Orthorhombic ZrGeO4 from first principles

ZrGeO4 was derived from TiGeO4 (C2221; itself made from GeO2 by substitution) by replacing Ti by Zr.

How was it computed?
PBEsol: plane-wave DFT (VASP), gave the structure
HSE06: hybrid DFT (VASP), at the PBEsol geometry
MACE-MPA-0: machine-learned potential, relaxed for itself

Computing times, on virtual CPUs of a shared Intel Xeon server
Method | k-points | One run
PBEsol (VASP) | 5×5×3 | not given
r2SCAN (GPAW) | 5×5×3 | 27 min on 8 CPUs
MGGAC (VASP) | 5×5×3 | not given
HSE06 (VASP) | 3×3×2 | not given
HSE06+BSE (VASP) | 4×4×3 | not given
MACE-MPA-0 | n/a | under 1 s on 1 CPU
One run is the wall time to compute the 12-atom cell from scratch, at fixed geometry with those k-points, plus any analysis of its bands, orbitals and charges, which differs between methods. The time of a method with +BSE in its name includes its semilocal bands and screening, but not the run whose gap it borrows.

The relaxed crystal lies within 0.1 Å of the higher symmetry F-43m. In a test of crystals so near a higher symmetry, about one in twenty had stopped over 1 meV per atom short of its minimum.

Where are the atoms?
data_ZrGeO4
_symmetry_space_group_name_H-M 'C2221'
_symmetry_Int_Tables_number 20
_cell_length_a 8.501
_cell_length_b 8.501
_cell_length_c 8.504
_cell_angle_alpha 90
_cell_angle_beta 90
_cell_angle_gamma 90
loop_
_atom_site_label
_atom_site_fract_x
_atom_site_fract_y
_atom_site_fract_z
O1 0.1309 0.8809 0.1174
O2 0.3674 0.1174 0.1191
Zr1 0 0.7491 0.25
Ge1 0.2491 0 0

What is known of its stability?
At 0 K, PBEsol finds a vibration that is very soft or unstable.

What does the calculation predict?
Property | Method and value
Band gap (eV) | PBEsol gives 4.84, HSE06 gives 6.34
Formation energy (eV/atom) | PBEsol gives −2.472, MACE-MPA-0 gives −2.512
Volume per atom (Å³) | PBEsol gives 25.61, MACE-MPA-0 gives 26.44
Harmonic-mean electron mass (m_e) | PBEsol gives 0.796
Mean electronic permittivity | PBEsol gives 2.38

In PBEsol the gap is direct; the valence edge is mainly O p. Local-orbital vdW-DF-cx in the program SIESTA disagrees on the harmonic-mean electron mass, giving 0.554 m_e. Excitons were added by the Bethe-Salpeter equation (HSE06+BSE, in VASP), on PBEsol bands moved rigidly to the gap of HSE06. In tests, such excitons' binding energies lay up to 35% above those of published calculations. The ions are held still. In a polar crystal their screening weakens the real binding, at times severalfold if it is well under 1 eV. The equation's k-mesh and limited bands can put its refractive index 5% off, or 10% near the absorption edge. HSE06's gap is often 1 to 3 eV too narrow in a wide-gap crystal, and about 1 eV in a thin film, which puts the excitons too low by as much, and an index up to 15% too high. In HSE06+BSE, the lowest direct exciton's binding energy is 1.44 eV, the lowest bright exciton's energy is 5.26 eV and the mean refractive index at 589 nm is 1.66. The binding energy counts from the smallest direct gap, and that exciton is dark or weak.

What has been measured?
A sample of this composition has been made, with a cell that fits I41/amd (Hirano et al., 2002).